Computed properties of CrIr2Sn (Fm-3m)

CrIr2Sn was derived from CrRh2Sn (Fm-3m) by replacing Rh by Ir.

We optimised the atoms and lattice with plane-wave PBEsol in our DFT code, keeping the symmetry. We then ran the hybrid HSE06 (our DFT code) and PBEsol+SOC (VASP) on the result.

Computing times, on virtual CPUs of a shared AMD EPYC server
Method | k-points | One run
PBEsol (our DFT code) | 10×10×10 | 16 s on 1 CPU
PBEsol+SOC (VASP) | 10×10×10 | not given
HLE17 (VASP) | 10×10×10 | not given
r2SCAN (VASP) | 10×10×10 | not given
HSE06 (our DFT code) | 8×8×8 | 43 s on 6 CPUs
RPA@PBEsol (VASP) | n/a | not given
PBEsol+DMFT (w2dynamics) | 16×16×16 | not given
One run is the wall time to compute the 4-atom cell from scratch, at fixed geometry with those k-points, plus any analysis of its bands, orbitals and charges, which differs between methods. The RPA's time for a cell covers about twenty starts of its program, on the primitive cell and several k-meshes, which count as one run. DMFT's k-points and times are for primitive cells, which can have fewer atoms, and one run covers its bands and all the iterations of its loop.

A machine-learned potential finds that this structure, once disturbed, distorts and gains at least 117 meV per atom. The Fermi velocity is from interpolated bands, which at times puts it 10 to 20% too low. HSE06 tends to make a metal's bands too wide and its moments too large, so a GGA is often nearer to measurement. The density of states is a broadened average over interpolated bands, and can be 20% or more from the value at the Fermi level itself. Bulk CrIr2Sn was computed with parallel spins. At its relaxed geometry under PBEsol, one antiparallel start ends within 15 meV per magnetic atom, so the true order is left open.

{"space_group": "Fm-3m (No. 225)", "abc_angstrom": [6.25, 6.25, 6.25], "angles": [90, 90, 90], "sites": [["Cr", "4a", 0, 0, 0], ["Ir", "8c", 0.25, 0.25, 0.25], ["Sn", "4b", 0, 0, 0.5]]}

Formation energy (eV/atom): PBEsol gives 0.053
Spin moment per atom (μB): PBEsol gives 1.00, HSE06 gives 1.02, PBEsol+SOC gives 0.95
Volume per atom (Å³): PBEsol gives 15.26
Density of states at E_F (states/eV per atom): PBEsol gives 0.71, HSE06 gives 0.38, PBEsol+SOC gives 0.78
Highest phonon at Γ (cm⁻¹): PBEsol gives 213
Mean Fermi velocity (10⁵ m/s): PBEsol gives 2.3

It has no band gap in PBEsol, and the states at the Fermi level are mainly Ir d and Cr d. It has none in HSE06 either. r2SCAN in the program VASP disagrees on the formation energy, giving −0.133 eV/atom. Dynamical mean-field theory (PBEsol+DMFT in w2dynamics; U = 4.5 eV and J = 0.7 eV on Cr d) describes the paramagnet at 600 K. Such results depend on U and J. The paramagnet is a bad metal, in which d electrons of Cr scatter too strongly to form quasiparticles, so it has no mass enhancement. It has unscreened d moments of up to 3.8 μB.

At 0 K, PBEsol finds it unstable against strain. In PBEsol it is unstable against its elements. The RPA's numerical error is about 5 meV per atom in a crystal with a clear gap and 15 in one without (40 in a magnetic metal), or at times three times that, so it doesn't resolve smaller differences. Its formation energies count from magnetic elements whose own energies can be 0.1 to 0.2 eV per atom off. In RPA@PBEsol (VASP), at the PBEsol geometry and so with some strain energy, this crystal's formation energy from the elements is −0.092 eV/atom.